Relaxed structures: Cu

In pure Cu, every Cu atom was replaced by Ni, Pd or Ag. Each began in the structure of Cu, and the atoms and the lattice relaxed within its symmetry.

Cu (Fm-3m), relaxed in PBEsol (VASP):
{"group": "Fm-3m", "cell": {"a": 3.568}, "sites": [["Cu", "4a", 0, 0, 0]]}

Cu (Fm-3m), relaxed in BLYP (SIESTA):
{"group": "Fm-3m", "cell": {"a": 3.678}, "sites": [["Cu", "4a", 0, 0, 0]]}

Pd (Fm-3m), relaxed in PBEsol (VASP):
{"group": "Fm-3m", "cell": {"a": 3.873}, "sites": [["Pd", "4a", 0, 0, 0]]}
